Relaxed structures: Ta2TiSi2C5

In Ta2TiSi2C5, every Ti atom was replaced by V, Zr, Nb or Hf. Each began in the structure of Ta2TiSi2C5, and the atoms and the lattice relaxed within its symmetry.

Ta2TiSi2C5 (P3m1), relaxed in rVV10 (VASP):
{"group": "P3m1", "cell": {"a": 3.266, "c": 13.792}, "sites": [["C", "1a", 0, 0, 0.5274], ["C", "1a", 0, 0, 0.9603], ["C", "1b", "1/3", "2/3", 0.1644], ["C", "1b", "1/3", "2/3", 0.7478], ["C", "1c", "2/3", "1/3", 0.3454], ["Si", "1a", 0, 0, 0.3877], ["Si", "1c", "2/3", "1/3", 0.2039], ["Ta", "1a", 0, 0, 0.8076], ["Ta", "1b", "1/3", "2/3", 0.5951], ["Ti", "1b", "1/3", "2/3", 0.0105]]}

Ta2VSi2C5 (P3m1), relaxed in PBEsol (our DFT code):
{"group": "P3m1", "cell": {"a": 3.176, "c": 13.553}, "sites": [["C", "1a", 0, 0, 0.5252], ["C", "1a", 0, 0, 0.9697], ["C", "1b", "1/3", "2/3", 0.1599], ["C", "1b", "1/3", "2/3", 0.7464], ["C", "1c", "2/3", "1/3", 0.3421], ["Si", "1a", 0, 0, 0.3848], ["Si", "1c", "2/3", "1/3", 0.1998], ["Ta", "1a", 0, 0, 0.8144], ["Ta", "1b", "1/3", "2/3", 0.5964], ["V", "1b", "1/3", "2/3", 0.0113]]}

Ta2VSi2C5 (P3m1), relaxed in r2SCAN+SOC (our DFT code):
{"group": "P3m1", "cell": {"a": 3.187, "c": 13.593}, "sites": [["C", "1a", 0, 0, 0.5255], ["C", "1a", 0, 0, 0.9688], ["C", "1b", "1/3", "2/3", 0.161], ["C", "1b", "1/3", "2/3", 0.7455], ["C", "1c", "2/3", "1/3", 0.3426], ["Si", "1a", 0, 0, 0.3854], ["Si", "1c", "2/3", "1/3", 0.2007], ["Ta", "1a", 0, 0, 0.8132], ["Ta", "1b", "1/3", "2/3", 0.5957], ["V", "1b", "1/3", "2/3", 0.0115]]}

Ta2VSi2C5 (P3m1), relaxed in OFR2 (VASP):
{"group": "P3m1", "cell": {"a": 3.188, "c": 13.614}, "sites": [["C", "1a", 0, 0, 0.5253], ["C", "1a", 0, 0, 0.9694], ["C", "1b", "1/3", "2/3", 0.1602], ["C", "1b", "1/3", "2/3", 0.7459], ["C", "1c", "2/3", "1/3", 0.3422], ["Si", "1a", 0, 0, 0.3852], ["Si", "1c", "2/3", "1/3", 0.2002], ["Ta", "1a", 0, 0, 0.814], ["Ta", "1b", "1/3", "2/3", 0.5962], ["V", "1b", "1/3", "2/3", 0.0114]]}

Ta2VSi2C5 (P3m1), relaxed in HSE06 (our DFT code):
{"group": "P3m1", "cell": {"a": 3.179, "c": 13.56}, "sites": [["C", "1a", 0, 0, 0.5254], ["C", "1a", 0, 0, 0.9701], ["C", "1b", "1/3", "2/3", 0.1606], ["C", "1b", "1/3", "2/3", 0.7451], ["C", "1c", "2/3", "1/3", 0.3423], ["Si", "1a", 0, 0, 0.3849], ["Si", "1c", "2/3", "1/3", 0.2003], ["Ta", "1a", 0, 0, 0.8136], ["Ta", "1b", "1/3", "2/3", 0.5959], ["V", "1b", "1/3", "2/3", 0.0118]]}

Ta2ZrSi2C5 (P3m1), relaxed in PBEsol (our DFT code):
{"group": "P3m1", "cell": {"a": 3.271, "c": 13.876}, "sites": [["C", "1a", 0, 0, 0.53], ["C", "1a", 0, 0, 0.9465], ["C", "1b", "1/3", "2/3", 0.1736], ["C", "1b", "1/3", "2/3", 0.7427], ["C", "1c", "2/3", "1/3", 0.3511], ["Si", "1a", 0, 0, 0.3919], ["Si", "1c", "2/3", "1/3", 0.212], ["Ta", "1a", 0, 0, 0.7986], ["Ta", "1b", "1/3", "2/3", 0.5935], ["Zr", "1b", "1/3", "2/3", 0.0102]]}

Ta2ZrSi2C5 (P3m1), relaxed in r2SCAN+SOC (our DFT code):
{"group": "P3m1", "cell": {"a": 3.288, "c": 13.902}, "sites": [["C", "1a", 0, 0, 0.5302], ["C", "1a", 0, 0, 0.9463], ["C", "1b", "1/3", "2/3", 0.1737], ["C", "1b", "1/3", "2/3", 0.743], ["C", "1c", "2/3", "1/3", 0.3513], ["Si", "1a", 0, 0, 0.3925], ["Si", "1c", "2/3", "1/3", 0.2127], ["Ta", "1a", 0, 0, 0.7977], ["Ta", "1b", "1/3", "2/3", 0.593], ["Zr", "1b", "1/3", "2/3", 0.0097]]}

Ta2ZrSi2C5 (P3m1), relaxed in OFR2 (VASP):
{"group": "P3m1", "cell": {"a": 3.287, "c": 13.918}, "sites": [["C", "1a", 0, 0, 0.5302], ["C", "1a", 0, 0, 0.9467], ["C", "1b", "1/3", "2/3", 0.1733], ["C", "1b", "1/3", "2/3", 0.7429], ["C", "1c", "2/3", "1/3", 0.351], ["Si", "1a", 0, 0, 0.3922], ["Si", "1c", "2/3", "1/3", 0.2121], ["Ta", "1a", 0, 0, 0.7983], ["Ta", "1b", "1/3", "2/3", 0.5934], ["Zr", "1b", "1/3", "2/3", 0.0101]]}

Ta2ZrSi2C5 (P3m1), relaxed in HSE06 (our DFT code):
{"group": "P3m1", "cell": {"a": 3.286, "c": 13.848}, "sites": [["C", "1a", 0, 0, 0.5307], ["C", "1a", 0, 0, 0.9471], ["C", "1b", "1/3", "2/3", 0.1731], ["C", "1b", "1/3", "2/3", 0.744], ["C", "1c", "2/3", "1/3", 0.3511], ["Si", "1a", 0, 0, 0.392], ["Si", "1c", "2/3", "1/3", 0.2123], ["Ta", "1a", 0, 0, 0.7975], ["Ta", "1b", "1/3", "2/3", 0.5931], ["Zr", "1b", "1/3", "2/3", 0.009]]}

Ta2NbSi2C5 (P3m1), relaxed in PBEsol (our DFT code):
{"group": "P3m1", "cell": {"a": 3.219, "c": 13.847}, "sites": [["C", "1a", 0, 0, 0.5265], ["C", "1a", 0, 0, 0.9565], ["C", "1b", "1/3", "2/3", 0.1695], ["C", "1b", "1/3", "2/3", 0.7409], ["C", "1c", "2/3", "1/3", 0.3475], ["Nb", "1b", "1/3", "2/3", 0.0129], ["Si", "1a", 0, 0, 0.3888], ["Si", "1c", "2/3", "1/3", 0.2081], ["Ta", "1a", 0, 0, 0.8054], ["Ta", "1b", "1/3", "2/3", 0.594]]}

Ta2NbSi2C5 (P3m1), relaxed in r2SCAN+SOC (our DFT code):
{"group": "P3m1", "cell": {"a": 3.233, "c": 13.881}, "sites": [["C", "1a", 0, 0, 0.5268], ["C", "1a", 0, 0, 0.9559], ["C", "1b", "1/3", "2/3", 0.1703], ["C", "1b", "1/3", "2/3", 0.7403], ["C", "1c", "2/3", "1/3", 0.3479], ["Nb", "1b", "1/3", "2/3", 0.0128], ["Si", "1a", 0, 0, 0.3893], ["Si", "1c", "2/3", "1/3", 0.2088], ["Ta", "1a", 0, 0, 0.8045], ["Ta", "1b", "1/3", "2/3", 0.5934]]}

Ta2NbSi2C5 (P3m1), relaxed in OFR2 (VASP):
{"group": "P3m1", "cell": {"a": 3.232, "c": 13.902}, "sites": [["C", "1a", 0, 0, 0.5266], ["C", "1a", 0, 0, 0.9564], ["C", "1b", "1/3", "2/3", 0.1695], ["C", "1b", "1/3", "2/3", 0.7406], ["C", "1c", "2/3", "1/3", 0.3476], ["Nb", "1b", "1/3", "2/3", 0.0128], ["Si", "1a", 0, 0, 0.3892], ["Si", "1c", "2/3", "1/3", 0.2084], ["Ta", "1a", 0, 0, 0.8051], ["Ta", "1b", "1/3", "2/3", 0.5938]]}

Ta2NbSi2C5 (P3m1), relaxed in HSE06 (our DFT code):
{"group": "P3m1", "cell": {"a": 3.227, "c": 13.838}, "sites": [["C", "1a", 0, 0, 0.527], ["C", "1a", 0, 0, 0.9569], ["C", "1b", "1/3", "2/3", 0.1699], ["C", "1b", "1/3", "2/3", 0.7402], ["C", "1c", "2/3", "1/3", 0.3478], ["Nb", "1b", "1/3", "2/3", 0.0125], ["Si", "1a", 0, 0, 0.3888], ["Si", "1c", "2/3", "1/3", 0.2085], ["Ta", "1a", 0, 0, 0.8048], ["Ta", "1b", "1/3", "2/3", 0.5937]]}

Ta2HfSi2C5 (P3m1), relaxed in PBEsol (our DFT code):
{"group": "P3m1", "cell": {"a": 3.273, "c": 13.785}, "sites": [["C", "1a", 0, 0, 0.5305], ["C", "1a", 0, 0, 0.9485], ["C", "1b", "1/3", "2/3", 0.1715], ["C", "1b", "1/3", "2/3", 0.7449], ["C", "1c", "2/3", "1/3", 0.3503], ["Hf", "1b", "1/3", "2/3", 0.0097], ["Si", "1a", 0, 0, 0.3914], ["Si", "1c", "2/3", "1/3", 0.2104], ["Ta", "1a", 0, 0, 0.799], ["Ta", "1b", "1/3", "2/3", 0.594]]}

Ta2HfSi2C5 (P3m1), relaxed in rVV10 (VASP):
{"group": "P3m1", "cell": {"a": 3.321, "c": 13.983}, "sites": [["C", "1a", 0, 0, 0.5297], ["C", "1a", 0, 0, 0.9489], ["C", "1b", "1/3", "2/3", 0.1714], ["C", "1b", "1/3", "2/3", 0.7451], ["C", "1c", "2/3", "1/3", 0.35], ["Hf", "1b", "1/3", "2/3", 0.0097], ["Si", "1a", 0, 0, 0.3917], ["Si", "1c", "2/3", "1/3", 0.211], ["Ta", "1a", 0, 0, 0.7989], ["Ta", "1b", "1/3", "2/3", 0.5935]]}

Ta2HfSi2C5 (P3m1), relaxed in r2SCAN+SOC (our DFT code):
{"group": "P3m1", "cell": {"a": 3.286, "c": 13.816}, "sites": [["C", "1a", 0, 0, 0.5304], ["C", "1a", 0, 0, 0.9489], ["C", "1b", "1/3", "2/3", 0.1713], ["C", "1b", "1/3", "2/3", 0.7449], ["C", "1c", "2/3", "1/3", 0.3502], ["Hf", "1b", "1/3", "2/3", 0.0094], ["Si", "1a", 0, 0, 0.3918], ["Si", "1c", "2/3", "1/3", 0.2109], ["Ta", "1a", 0, 0, 0.7986], ["Ta", "1b", "1/3", "2/3", 0.5935]]}

Ta2HfSi2C5 (P3m1), relaxed in OFR2 (VASP):
{"group": "P3m1", "cell": {"a": 3.288, "c": 13.825}, "sites": [["C", "1a", 0, 0, 0.5306], ["C", "1a", 0, 0, 0.9489], ["C", "1b", "1/3", "2/3", 0.171], ["C", "1b", "1/3", "2/3", 0.7451], ["C", "1c", "2/3", "1/3", 0.3501], ["Hf", "1b", "1/3", "2/3", 0.0095], ["Si", "1a", 0, 0, 0.3916], ["Si", "1c", "2/3", "1/3", 0.2103], ["Ta", "1a", 0, 0, 0.799], ["Ta", "1b", "1/3", "2/3", 0.5939]]}

Ta2HfSi2C5 (P3m1), relaxed in HSE06 (our DFT code):
{"group": "P3m1", "cell": {"a": 3.287, "c": 13.786}, "sites": [["C", "1a", 0, 0, 0.5309], ["C", "1a", 0, 0, 0.9486], ["C", "1b", "1/3", "2/3", 0.1715], ["C", "1b", "1/3", "2/3", 0.7454], ["C", "1c", "2/3", "1/3", 0.3505], ["Hf", "1b", "1/3", "2/3", 0.0088], ["Si", "1a", 0, 0, 0.3917], ["Si", "1c", "2/3", "1/3", 0.2112], ["Ta", "1a", 0, 0, 0.7979], ["Ta", "1b", "1/3", "2/3", 0.5935]]}

Ta2ZrSi2C5 (P3m1), held on the lattice of Ta2TiSi2C5, relaxed in r2SCAN (our DFT code):
{"group": "P3m1", "cell": {"a": 3.238, "c": 13.623}, "sites": [["C", "1a", 0, 0, 0.5288], ["C", "1a", 0, 0, 0.9474], ["C", "1b", "1/3", "2/3", 0.1748], ["C", "1b", "1/3", "2/3", 0.7424], ["C", "1c", "2/3", "1/3", 0.3511], ["Si", "1a", 0, 0, 0.3913], ["Si", "1c", "2/3", "1/3", 0.2123], ["Ta", "1a", 0, 0, 0.7983], ["Ta", "1b", "1/3", "2/3", 0.5923], ["Zr", "1b", "1/3", "2/3", 0.0113]]}

Ta2ZrSi2C5 (P3m1), held on the lattice of Ta2TiSi2C5, relaxed in PBEsol (our DFT code):
{"group": "P3m1", "cell": {"a": 3.224, "c": 13.584}, "sites": [["C", "1a", 0, 0, 0.5285], ["C", "1a", 0, 0, 0.9477], ["C", "1b", "1/3", "2/3", 0.1747], ["C", "1b", "1/3", "2/3", 0.7423], ["C", "1c", "2/3", "1/3", 0.3509], ["Si", "1a", 0, 0, 0.3905], ["Si", "1c", "2/3", "1/3", 0.2116], ["Ta", "1a", 0, 0, 0.7992], ["Ta", "1b", "1/3", "2/3", 0.5927], ["Zr", "1b", "1/3", "2/3", 0.0119]]}

Ta2ZrSi2C5 (P3m1), held on the lattice of Ta2TiSi2C5, relaxed in r2SCAN+SOC (our DFT code):
{"group": "P3m1", "cell": {"a": 3.237, "c": 13.623}, "sites": [["C", "1a", 0, 0, 0.5288], ["C", "1a", 0, 0, 0.9473], ["C", "1b", "1/3", "2/3", 0.1747], ["C", "1b", "1/3", "2/3", 0.7424], ["C", "1c", "2/3", "1/3", 0.3511], ["Si", "1a", 0, 0, 0.3913], ["Si", "1c", "2/3", "1/3", 0.2124], ["Ta", "1a", 0, 0, 0.7983], ["Ta", "1b", "1/3", "2/3", 0.5923], ["Zr", "1b", "1/3", "2/3", 0.0113]]}

Ta2ZrSi2C5 (P3m1), held on the lattice of Ta2TiSi2C5, relaxed in OFR2 (VASP):
{"group": "P3m1", "cell": {"a": 3.238, "c": 13.637}, "sites": [["C", "1a", 0, 0, 0.5286], ["C", "1a", 0, 0, 0.9478], ["C", "1b", "1/3", "2/3", 0.1746], ["C", "1b", "1/3", "2/3", 0.7423], ["C", "1c", "2/3", "1/3", 0.3508], ["Si", "1a", 0, 0, 0.3909], ["Si", "1c", "2/3", "1/3", 0.2117], ["Ta", "1a", 0, 0, 0.799], ["Ta", "1b", "1/3", "2/3", 0.5926], ["Zr", "1b", "1/3", "2/3", 0.0118]]}

Ta2ZrSi2C5 (P3m1), held on the lattice of Ta2TiSi2C5, relaxed in HSE06 (our DFT code):
{"group": "P3m1", "cell": {"a": 3.235, "c": 13.567}, "sites": [["C", "1a", 0, 0, 0.5293], ["C", "1a", 0, 0, 0.9481], ["C", "1b", "1/3", "2/3", 0.1741], ["C", "1b", "1/3", "2/3", 0.7435], ["C", "1c", "2/3", "1/3", 0.351], ["Si", "1a", 0, 0, 0.3908], ["Si", "1c", "2/3", "1/3", 0.212], ["Ta", "1a", 0, 0, 0.7981], ["Ta", "1b", "1/3", "2/3", 0.5924], ["Zr", "1b", "1/3", "2/3", 0.0106]]}
